Relaxed structures: Hg2PBr

In Hg2PBr, every P atom was replaced by As or Bi. Each began in the structure of Hg2PBr, and the atoms and the lattice relaxed within its symmetry.

Hg2PBr (R-3m), unstable to distortion according to a learned potential, relaxed in PBE:
{"group": "R-3m", "cell": {"a": 4.072, "c": 20.894}, "sites": [["Br", "3a", 0, 0, 0], ["Hg", "6c", 0, 0, 0.2324], ["P", "3b", 0, 0, 0.5]]}

Hg2AsBr (R-3m), held on the lattice of Hg2PBr, relaxed in PBE:
{"group": "R-3m", "cell": {"a": 4.072, "c": 20.894}, "sites": [["As", "3b", 0, 0, 0.5], ["Br", "3a", 0, 0, 0], ["Hg", "6c", 0, 0, 0.2368]]}
